Relaxed structures: W3Mo3Al2

In W3Mo3Al2, every W atom was replaced by Nb or Ru. Each began in the structure of W3Mo3Al2, and the atoms and the lattice relaxed within its symmetry.

W3Mo3Al2 (R32), relaxed in LDA (Quantum ESPRESSO):
{"group": "R32", "cell": {"a": 6.938, "c": 8.496}, "sites": [["Al", "6c", 0, 0, 0.2518], ["Mo", "9e", 0, 0.7488, 0.5], ["W", "9d", 0, 0.2486, 0]]}

W3Mo3Al2 (R32), relaxed in mBEEF (VASP):
{"group": "R32", "cell": {"a": 6.958, "c": 8.522}, "sites": [["Al", "6c", 0, 0, 0.2516], ["Mo", "9e", 0, 0.7485, 0.5], ["W", "9d", 0, 0.2482, 0]]}

W3Mo3Al2 (R32), relaxed in SCAN (VASP):
{"group": "R32", "cell": {"a": 6.975, "c": 8.542}, "sites": [["Al", "6c", 0, 0, 0.2519], ["Mo", "9e", 0, 0.748, 0.5], ["W", "9d", 0, 0.248, 0]]}

W3Mo3Al2 (R32), relaxed in rev-vdW-DF2 (CP2K):
{"group": "R32", "cell": {"a": 7.031, "c": 8.61}, "sites": [["Al", "6c", 0, 0, 0.2519], ["Mo", "9e", 0, 0.7485, 0.5], ["W", "9d", 0, 0.2481, 0]]}

Nb3Mo3Al2 (R32), relaxed in r2SCAN (our DFT code):
{"group": "R32", "cell": {"a": 7.174, "c": 8.742}, "sites": [["Al", "6c", 0, 0, 0.2527], ["Mo", "9e", 0, 0.7493, 0.5], ["Nb", "9d", 0, 0.2526, 0]]}

Nb3Mo3Al2 (R32), relaxed in mBEEF (VASP):
{"group": "R32", "cell": {"a": 7.126, "c": 8.679}, "sites": [["Al", "6c", 0, 0, 0.2533], ["Mo", "9e", 0, 0.749, 0.5], ["Nb", "9d", 0, 0.2524, 0]]}

Nb3Mo3Al2 (R32), relaxed in SCAN (VASP):
{"group": "R32", "cell": {"a": 7.178, "c": 8.739}, "sites": [["Al", "6c", 0, 0, 0.2536], ["Mo", "9e", 0, 0.749, 0.5], ["Nb", "9d", 0, 0.2533, 0]]}

Nb3Mo3Al2 (R32), relaxed in HSE06 (our DFT code):
{"group": "R32", "cell": {"a": 7.152, "c": 8.675}, "sites": [["Al", "6c", 0, 0, 0.2523], ["Mo", "9e", 0, 0.7478, 0.5], ["Nb", "9d", 0, 0.2544, 0]]}

Ru3Mo3Al2 (R32), relaxed in PBEsol (our DFT code):
{"group": "R32", "cell": {"a": 6.886, "c": 8.369}, "sites": [["Al", "6c", 0, 0, 0.2346], ["Mo", "9e", 0, 0.7605, 0.5], ["Ru", "9d", 0, 0.2604, 0]]}

Ru3Mo3Al2 (R32), relaxed in LDA (Quantum ESPRESSO):
{"group": "R32", "cell": {"a": 6.842, "c": 8.313}, "sites": [["Al", "6c", 0, 0, 0.2346], ["Mo", "9e", 0, 0.7604, 0.5], ["Ru", "9d", 0, 0.2602, 0]]}

Ru3Mo3Al2 (R32), relaxed in mBEEF (VASP):
{"group": "R32", "cell": {"a": 6.872, "c": 8.367}, "sites": [["Al", "6c", 0, 0, 0.2334], ["Mo", "9e", 0, 0.7616, 0.5], ["Ru", "9d", 0, 0.2603, 0]]}

Ru3Mo3Al2 (R32), relaxed in SCAN (VASP):
{"group": "R32", "cell": {"a": 6.88, "c": 8.378}, "sites": [["Al", "6c", 0, 0, 0.2319], ["Mo", "9e", 0, 0.762, 0.5], ["Ru", "9d", 0, 0.2609, 0]]}

Ru3Mo3Al2 (R32), relaxed in HSE06 (our DFT code):
{"group": "R32", "cell": {"a": 6.863, "c": 8.379}, "sites": [["Al", "6c", 0, 0, 0.2343], ["Mo", "9e", 0, 0.7619, 0.5], ["Ru", "9d", 0, 0.2586, 0]]}

Ru3Mo3Al2 (R32), relaxed in rev-vdW-DF2 (CP2K):
{"group": "R32", "cell": {"a": 6.954, "c": 8.448}, "sites": [["Al", "6c", 0, 0, 0.2343], ["Mo", "9e", 0, 0.7606, 0.5], ["Ru", "9d", 0, 0.2603, 0]]}

Nb3Mo3Al2 (R32), held on the lattice of W3Mo3Al2, relaxed in r2SCAN (our DFT code):
{"group": "R32", "cell": {"a": 7.012, "c": 8.587}, "sites": [["Al", "6c", 0, 0, 0.2525], ["Mo", "9e", 0, 0.7498, 0.5], ["Nb", "9d", 0, 0.252, 0]]}

Nb3Mo3Al2 (R32), held on the lattice of W3Mo3Al2, relaxed in PBEsol (our DFT code):
{"group": "R32", "cell": {"a": 6.981, "c": 8.549}, "sites": [["Al", "6c", 0, 0, 0.2525], ["Mo", "9e", 0, 0.75, 0.5], ["Nb", "9d", 0, 0.2519, 0]]}

Nb3Mo3Al2 (R32), held on the lattice of W3Mo3Al2, relaxed in mBEEF (VASP):
{"group": "R32", "cell": {"a": 6.958, "c": 8.522}, "sites": [["Al", "6c", 0, 0, 0.253], ["Mo", "9e", 0, 0.7496, 0.5], ["Nb", "9d", 0, 0.2519, 0]]}

Nb3Mo3Al2 (R32), held on the lattice of W3Mo3Al2, relaxed in SCAN (VASP):
{"group": "R32", "cell": {"a": 6.975, "c": 8.542}, "sites": [["Al", "6c", 0, 0, 0.2534], ["Mo", "9e", 0, 0.75, 0.5], ["Nb", "9d", 0, 0.2517, 0]]}

Nb3Mo3Al2 (R32), held on the lattice of W3Mo3Al2, relaxed in HSE06 (our DFT code):
{"group": "R32", "cell": {"a": 6.989, "c": 8.557}, "sites": [["Al", "6c", 0, 0, 0.2518], ["Mo", "9e", 0, 0.7493, 0.5], ["Nb", "9d", 0, 0.2532, 0]]}
